Orthorhombic Sn2Si5 from first principles

This crystal was derived from Ge2Si5 (Imma; itself made from Si by substitution) by replacing Ge by Sn.

We optimised the atoms and lattice with plane-wave PBE in VASP, keeping the symmetry. For comparison we relaxed it with the machine-learned potential PET-OMat-S.

Computing times, on virtual CPUs of a shared server
Method | k-points | One run
PBE (VASP) | 8×8×8 | 3.6 min on 16 CPUs
rSCAN (VASP) | 8×8×8 | 5.4 min on 12 CPUs
PET-OMat-S | n/a | under 1 s on 1 CPU
One run is the wall time to compute the 14-atom cell from scratch, at fixed geometry with those k-points, plus any analysis of its bands, orbitals and charges, which differs between methods.

The density of states is a broadened average over interpolated bands, and can be 20% or more from the value at the Fermi level itself.

The crystal is orthorhombic (Imma). Its primitive cell in extended XYZ format, in Å:
14
Lattice="-3.8472 0 0 0 0 -5.5692 1.9236 -15.4458 -2.7846" pbc="T T T"
Si 0 -11.518 -4.856
Si -1.924 -9.636 -2.075
Si -1.924 -11.518 -3.498
Si 0 -7.723 -4.868
Si 0 -9.636 -6.279
Si -1.924 -5.81 -2.075
Si -1.924 -7.723 -3.486
Si 0 -3.928 -4.856
Si 0 -5.81 -6.279
Si -1.924 -3.928 -3.498
Sn 0 -13.986 -5.846
Sn -1.924 -1.459 -2.508
Sn -1.924 -13.986 -8.077
Sn 0 -1.459 -0.277

At 0 K, PET-OMat-S finds it unstable against strain. In PBE it is unstable against its elements.

Method | Formation energy (eV/atom) | Volume per atom (Å³) | Density of states within 0.4 eV of E_F (states/eV per atom)
PBE | 0.113 | 23.64 | 0.20
PET-OMat-S | 0.114 | 23.75 | n/a

It has no band gap in PBE, and the states at the Fermi level are mainly Sn p and Si p.